Relaxed structures: InMnVBr6

In InMnVBr6, every Mn atom was replaced by Fe, Ni or Cd. Each began in the structure of InMnVBr6, and the atoms and the lattice relaxed within its symmetry.

InMnVBr6 (P312), spin-polarized, relaxed in r2SCAN (our DFT code):
{"group": "P312", "cell": {"a": 6.778, "c": 6.535}, "sites": [["Br", "6l", 0.0271, 0.3271, 0.2291], ["In", "1f", "2/3", "1/3", 0.5], ["Mn", "1c", "1/3", "2/3", 0], ["V", "1a", 0, 0, 0]]}

InMnVBr6 (P312), spin-polarized, relaxed in HISS (our DFT code):
{"group": "P312", "cell": {"a": 6.809, "c": 6.327}, "sites": [["Br", "6l", 0.0201, 0.3304, 0.2382], ["In", "1f", "2/3", "1/3", 0.5], ["Mn", "1c", "1/3", "2/3", 0], ["V", "1a", 0, 0, 0]]}

InMnVBr6 (P312), spin-polarized, relaxed in HSE06 (our DFT code):
{"group": "P312", "cell": {"a": 6.814, "c": 6.392}, "sites": [["Br", "6l", 0.0226, 0.3292, 0.2352], ["In", "1f", "2/3", "1/3", 0.5], ["Mn", "1c", "1/3", "2/3", 0], ["V", "1a", 0, 0, 0]]}

InMnVBr6 (P312), spin-polarized, relaxed in LDA (CP2K):
{"group": "P312", "cell": {"a": 6.633, "c": 6.49}, "sites": [["Br", "6l", 0.0345, 0.3243, 0.2262], ["In", "1f", "2/3", "1/3", 0.5], ["Mn", "1c", "1/3", "2/3", 0], ["V", "1a", 0, 0, 0]]}

InFeVBr6 (P312), spin-polarized, not the ground state, relaxed in PBEsol (our DFT code) (doubtful: two programs disagree under PBEsol):
{"group": "P312", "cell": {"a": 6.597, "c": 6.84}, "sites": [["Br", "6l", 0.0363, 0.3303, 0.2139], ["Fe", "1c", "1/3", "2/3", 0], ["In", "1f", "2/3", "1/3", 0.5], ["V", "1a", 0, 0, 0]]}

InNiVBr6 (P312), spin-polarized, not the ground state, relaxed in PBEsol (our DFT code) (doubtful: two programs disagree under PBEsol):
{"group": "P312", "cell": {"a": 6.515, "c": 6.683}, "sites": [["Br", "6l", 0.0378, 0.336, 0.2143], ["In", "1f", "2/3", "1/3", 0.5], ["Ni", "1c", "1/3", "2/3", 0], ["V", "1a", 0, 0, 0]]}

InNiVBr6 (P312), spin-polarized, not the ground state, relaxed in HISS (our DFT code):
{"group": "P312", "cell": {"a": 6.674, "c": 6.29}, "sites": [["Br", "6l", 0.0289, 0.3428, 0.233], ["In", "1f", "2/3", "1/3", 0.5], ["Ni", "1c", "1/3", "2/3", 0], ["V", "1a", 0, 0, 0]]}

InNiVBr6 (P312), spin-polarized, not the ground state, relaxed in HSE06 (our DFT code):
{"group": "P312", "cell": {"a": 6.681, "c": 6.354}, "sites": [["Br", "6l", 0.0305, 0.3409, 0.2304], ["In", "1f", "2/3", "1/3", 0.5], ["Ni", "1c", "1/3", "2/3", 0], ["V", "1a", 0, 0, 0]]}

InCdVBr6 (P312), spin-polarized, relaxed in PBEsol (our DFT code):
{"group": "P312", "cell": {"a": 6.875, "c": 6.68}, "sites": [["Br", "6l", 0.0249, 0.308, 0.2235], ["Cd", "1c", "1/3", "2/3", 0], ["In", "1f", "2/3", "1/3", 0.5], ["V", "1a", 0, 0, 0]]}

InCdVBr6 (P312), spin-polarized, relaxed in HISS (our DFT code):
{"group": "P312", "cell": {"a": 6.9, "c": 6.328}, "sites": [["Br", "6l", 0.0134, 0.3219, 0.2417], ["Cd", "1c", "1/3", "2/3", 0], ["In", "1f", "2/3", "1/3", 0.5], ["V", "1a", 0, 0, 0]]}

InCdVBr6 (P312), spin-polarized, relaxed in HSE06 (our DFT code):
{"group": "P312", "cell": {"a": 6.926, "c": 6.379}, "sites": [["Br", "6l", 0.0145, 0.3192, 0.2393], ["Cd", "1c", "1/3", "2/3", 0], ["In", "1f", "2/3", "1/3", 0.5], ["V", "1a", 0, 0, 0]]}

InCdVBr6 (P312), spin-polarized, relaxed in LDA (CP2K):
{"group": "P312", "cell": {"a": 6.848, "c": 6.381}, "sites": [["Br", "6l", 0.0267, 0.3075, 0.2339], ["Cd", "1c", "1/3", "2/3", 0], ["In", "1f", "2/3", "1/3", 0.5], ["V", "1a", 0, 0, 0]]}

InCdVBr6 (P312), held on the lattice of InMnVBr6, spin-polarized, relaxed in r2SCAN (our DFT code):
{"group": "P312", "cell": {"a": 6.778, "c": 6.532}, "sites": [["Br", "6l", 0.0164, 0.3165, 0.2366], ["Cd", "1c", "1/3", "2/3", 0], ["In", "1f", "2/3", "1/3", 0.5], ["V", "1a", 0, 0, 0]]}

InCdVBr6 (P312), held on the lattice of InMnVBr6, spin-polarized, relaxed in PBEsol (our DFT code):
{"group": "P312", "cell": {"a": 6.67, "c": 6.791}, "sites": [["Br", "6l", 0.0189, 0.3097, 0.2238], ["Cd", "1c", "1/3", "2/3", 0], ["In", "1f", "2/3", "1/3", 0.5], ["V", "1a", 0, 0, 0]]}

InCdVBr6 (P312), held on the lattice of InMnVBr6, spin-polarized, relaxed in HISS (our DFT code):
{"group": "P312", "cell": {"a": 6.808, "c": 6.327}, "sites": [["Br", "6l", 0.0137, 0.3218, 0.2436], ["Cd", "1c", "1/3", "2/3", 0], ["In", "1f", "2/3", "1/3", 0.5], ["V", "1a", 0, 0, 0]]}

InCdVBr6 (P312), held on the lattice of InMnVBr6, spin-polarized, relaxed in HSE06 (our DFT code):
{"group": "P312", "cell": {"a": 6.814, "c": 6.392}, "sites": [["Br", "6l", 0.0144, 0.3194, 0.2414], ["Cd", "1c", "1/3", "2/3", 0], ["In", "1f", "2/3", "1/3", 0.5], ["V", "1a", 0, 0, 0]]}

InCdVBr6 (P312), held on the lattice of InMnVBr6, spin-polarized, relaxed in LDA (CP2K):
{"group": "P312", "cell": {"a": 6.634, "c": 6.488}, "sites": [["Br", "6l", 0.0221, 0.3095, 0.2349], ["Cd", "1c", "1/3", "2/3", 0], ["In", "1f", "2/3", "1/3", 0.5], ["V", "1a", 0, 0, 0]]}
